Crystal record: PbZn2O3 (Immm)

This crystal was derived from BaZn2O3 (Immm) by replacing Ba by Pb.

Structure relaxed by HSE06 in our DFT code. Also run on that structure: MS2 (VASP). Relaxed separately: r2SCAN (our DFT code) and the machine-learned potential SevenNet-l3i5.

Computing times, on virtual CPUs of a shared AMD EPYC server
Method | k-points | One run
HSE06 (our DFT code) | 7×7×7 | 48 s on 2 CPUs
r2SCAN (our DFT code) | 7×7×7 | 24 s on 1 CPU
MS2 (VASP) | 7×7×7 | not given
TASK (GPAW) | 7×7×7 | not given
DSH (VASP) | 4×4×4 | not given
SevenNet-l3i5 | n/a | under 1 s on 1 CPU
One run is the wall time to compute the 6-atom cell from scratch, at fixed geometry with those k-points, plus any analysis of its bands, orbitals and charges, which differs between methods. One run of DSH (VASP) leaves out the run for its permittivity.

A machine-learned potential finds that this structure, once disturbed, distorts and gains at least 62 meV per atom. Spin-orbit coupling is left out of the properties listed below, though the crystal holds Pb.

Property | Method and value
Band gap (eV) | HSE06 gives 2.75, r2SCAN gives 2.04, MS2 gives 1.66
Formation energy (eV/atom) | HSE06 gives −1.186, r2SCAN gives −1.347, SevenNet-l3i5 gives −1.167
Volume per atom (Å³) | HSE06 gives 12.63, r2SCAN gives 12.58, SevenNet-l3i5 gives 13.19
Bulk modulus (GPa) | HSE06 gives 135, r2SCAN gives 139, SevenNet-l3i5 gives 120
Harmonic-mean electron mass (m_e) | r2SCAN gives 0.857
Shear modulus (GPa) | HSE06 gives 50, r2SCAN gives 50, SevenNet-l3i5 gives 38
Debye temperature from elasticity (K) | HSE06 gives 349, r2SCAN gives 348, SevenNet-l3i5 gives 309
Highest TO phonon at Γ (cm⁻¹) | SevenNet-l3i5 gives 485

In HSE06 the gap is indirect.

At 0 K, PBEsol in our DFT code finds it unstable, with imaginary vibration at the zone centre (down to 147i cm⁻¹).

The crystal is orthorhombic, Immm (No. 71), with a = 3.373 Å, b = 4.260 Å, c = 10.549 Å. Its sites are O 2c (0, 0, 1/2), 4j (1/2, 0, 0.2027); Zn 4i (0, 0, 0.3117); Pb 2a (0, 0, 0). Zn has 5 O at 1.99 to 2.14 Å; Pb has 8 O at 2.72 Å.